Relaxed structures: ZrTiVN3

The amount of S in ZrTiVN3 was varied, by putting it in place of one N atom (next to 6 Zr) in cells of 36 and 12 atoms. In each cell the atoms and the lattice relaxed.

ZrTiVN3 (P-3m1), relaxed in PBE (VASP):
{"group": "P-3m1", "cell": {"a": 3.07, "c": 14.922}, "sites": [["N", "1a", 0, 0, 0], ["N", "1b", 0, 0, 0.5], ["N", "2d", "1/3", "2/3", 0.3144], ["N", "2d", "1/3", "2/3", 0.8396], ["Ti", "2d", "1/3", "2/3", 0.0833], ["V", "2c", 0, 0, 0.2378], ["Zr", "2d", "1/3", "2/3", 0.5927]]}

ZrTiVN3 (P-3m1), relaxed in r2SCAN (VASP):
{"group": "P-3m1", "cell": {"a": 3.066, "c": 14.876}, "sites": [["N", "1a", 0, 0, 0], ["N", "1b", 0, 0, 0.5], ["N", "2d", "1/3", "2/3", 0.3151], ["N", "2d", "1/3", "2/3", 0.84], ["Ti", "2d", "1/3", "2/3", 0.0839], ["V", "2c", 0, 0, 0.2374], ["Zr", "2d", "1/3", "2/3", 0.5927]]}

ZrTiVN3 (P-3m1), relaxed in PBEsol (SIESTA):
{"group": "P-3m1", "cell": {"a": 3.041, "c": 14.819}, "sites": [["N", "1a", 0, 0, 0], ["N", "1b", 0, 0, 0.5], ["N", "2d", "1/3", "2/3", 0.3133], ["N", "2d", "1/3", "2/3", 0.8396], ["Ti", "2d", "1/3", "2/3", 0.0828], ["V", "2c", 0, 0, 0.2378], ["Zr", "2d", "1/3", "2/3", 0.593]]}

S substituting for N (next to 6 Zr) in ZrTiVN3 (P-3m1), 5.56% S, relaxed in PBE (VASP):
{"group": "P-31m", "cell": {"a": 5.383, "c": 15.058}, "sites": [["N", "1b", 0, 0, 0.5], ["N", "2c", "1/3", "2/3", 0], ["N", "2d", "1/3", "2/3", 0.5], ["N", "6k", 0, 0.3233, 0.8097], ["N", "6k", 0, 0.3312, 0.3424], ["S", "1a", 0, 0, 0], ["Ti", "6k", 0, 0.3307, 0.5819], ["V", "2e", 0, 0, 0.2526], ["V", "4h", "1/3", "2/3", 0.2721], ["Zr", "6k", 0, 0.363, 0.1022]]}

S substituting for N (next to 6 Zr) in ZrTiVN3 (P-3m1), 5.56% S, relaxed in PBEsol (SIESTA):
{"group": "P-31m", "cell": {"a": 5.321, "c": 14.961}, "sites": [["N", "1b", 0, 0, 0.5], ["N", "2c", "1/3", "2/3", 0], ["N", "2d", "1/3", "2/3", 0.5], ["N", "6k", 0, 0.3246, 0.808], ["N", "6k", 0, 0.3313, 0.3424], ["S", "1a", 0, 0, 0], ["Ti", "6k", 0, 0.3317, 0.5812], ["V", "2e", 0, 0, 0.2565], ["V", "4h", "1/3", "2/3", 0.2698], ["Zr", "6k", 0, 0.3599, 0.1019]]}

S substituting for N (next to 6 Zr) in ZrTiVN3 (P-3m1), 16.7% S, relaxed in PBE (VASP):
12
Lattice="1.5527 -2.6894 0 -3.1055 0 0 0 0 -15.8209" pbc="T T T"
N 0 -1.793 -15.132
Zr -1.553 -0.896 -13.824
S 0 0 -11.866
Zr 0 -1.793 -9.908
N -1.553 -0.896 -8.599
V 0 0 -7.544
N 0 -1.793 -6.342
Ti -1.553 -0.896 -5.14
N 0 0 -3.955
Ti 0 -1.793 -2.771
N -1.553 -0.896 -1.569
V 0 0 -0.366

S substituting for N (next to 6 Zr) in ZrTiVN3 (P-3m1), 16.7% S, relaxed in r2SCAN (VASP):
12
Lattice="1.552 -2.6882 0 -3.104 0 0 0 0 -15.7548" pbc="T T T"
N 0 -1.792 -15.061
Zr -1.552 -0.896 -13.767
S 0 0 -11.816
Zr 0 -1.792 -9.866
N -1.552 -0.896 -8.571
V 0 0 -7.527
N 0 -1.792 -6.31
Ti -1.552 -0.896 -5.126
N 0 0 -3.939
Ti 0 -1.792 -2.752
N -1.552 -0.896 -1.567
V 0 0 -0.351

S substituting for N (next to 6 Zr) in ZrTiVN3 (P-3m1), 16.7% S, relaxed in PBEsol (SIESTA):
12
Lattice="1.5355 -2.6596 0 -3.071 0 0 0 0 -15.7128" pbc="T T T"
N 0 -1.773 -15.044
Zr -1.535 -0.887 -13.721
S 0 0 -11.785
Zr 0 -1.773 -9.849
N -1.535 -0.887 -8.526
V 0 0 -7.48
N 0 -1.773 -6.298
Ti -1.535 -0.887 -5.105
N 0 0 -3.928
Ti 0 -1.773 -2.752
N -1.535 -0.887 -1.558
V 0 0 -0.377
